Magnetic moments of EuCd3Zn8 (I41/amd)

The starting structure is that of SrCd11 (I41/amd), with Sr replaced by Eu, and the Cd on one of its sites replaced by Zn.

Method
VASP relaxed the atoms and the lattice in PBE+U, with PBE PAW potentials (Zn, Cd, Eu), a 520 eV cutoff, Gaussian smearing of 0.1 eV, U = 6 eV on Eu f and 4×4×4 k-points along the computed cell's own vectors. The spins are collinear and spin–orbit coupling is left out, so no moment has an orbital part. An atom's moment is the part within a sphere round it, so the atoms' moments needn't add up to the cell's. In a test, a search of spin orders like the one below ended with antiparallel spins for three in four known antiferromagnets, and with parallel ones for seven in eight ferromagnets.

Computing times, on virtual CPUs of a shared Intel Xeon server
Method | k-points | Work | Runs | Total CPU time
PBE+U (VASP) | 4×4×4 | 1 cell of 24 atoms, relaxed | 7 | 15 h
A total includes any relaxation, mostly from another method's geometry, and further runs for band edges, spin states, other properties or references, whose cells and meshes can differ.

The PBE+U formation energy is against the pure elements, each relaxed by the same method, and has no fitted corrections. In a test on known compounds, such values lay typically 0.05 eV per atom from measured enthalpies, and over 0.18 in one case of ten. It doesn't show whether the crystal is stable against other compounds.

Structure
The crystal is tetragonal (I41/amd). Its 24-atom cell in JSON:
{"lattice_angstrom": [[-5.6003, 5.6003, 3.5734], [5.6003, -5.6003, 3.5734], [5.6003, 5.6003, -3.5734]], "species": ["Zn", "Zn", "Zn", "Zn", "Zn", "Zn", "Zn", "Zn", "Zn", "Zn", "Zn", "Zn", "Zn", "Zn", "Zn", "Zn", "Cd", "Cd", "Cd", "Cd", "Cd", "Cd", "Eu", "Eu"], "fractional": [[0.4222, 0.8324, 0.1647], [0.1676, 0.3323, 0.5898], [0.4222, 0.2575, 0.5898], [0.7425, 0.3323, 0.1647], [0.3278, 0.9925, 0.9102], [0.6677, 0.2575, 0.8353], [0.0823, 0.9925, 0.6647], [0.0075, 0.6722, 0.0898], [0.3278, 0.4176, 0.3353], [0.0075, 0.9177, 0.3353], [0.6677, 0.8324, 0.4102], [0.7425, 0.5778, 0.4102], [0.5824, 0.6722, 0.6647], [0.0823, 0.4176, 0.0898], [0.5824, 0.9177, 0.9102], [0.1676, 0.5778, 0.8353], [0.875, 0.125, 0.75], [0.75, 0.25, 0.5], [0.0, 0.0, 0.0], [0.875, 0.625, 0.75], [0.875, 0.125, 0.25], [0.375, 0.125, 0.25], [0.5, 0.5, 0.0], [0.25, 0.75, 0.5]]}

Spin moments in μB, in the same order of atoms:
PBE+U: 0.00 0.00 0.00 0.00 0.00 0.00 0.00 0.00 0.00 0.00 0.00 0.00 0.00 0.00 0.00 0.00 0.00 0.00 0.00 0.00 0.00 0.00 6.74 −6.74

Results
Property | Method and value
Net spin moment of the 24-atom cell | PBE+U gives 0.00 μB
Formation energy | PBE+U gives −0.136 eV/atom
Volume | PBE+U gives 18.68 Å³ per atom

In PBE+U the state given has antiparallel spins that cancel, and no gap or one of under 0.1 eV. Its spins started with sizes of 7 μB on Eu. The crystal was first relaxed from a start with parallel spins, and one other pattern of signs was then tried at that geometry. That lay 1 meV per atom of Eu below the first state, so it was relaxed in its turn and is the one given. The first had parallel spins, with a net moment of 14.24 μB for this cell. So small a difference leaves the true order open. The relaxation kept the symmetry of the atoms and their starting spins. Any distortions of under 0.02 Å were then averaged out.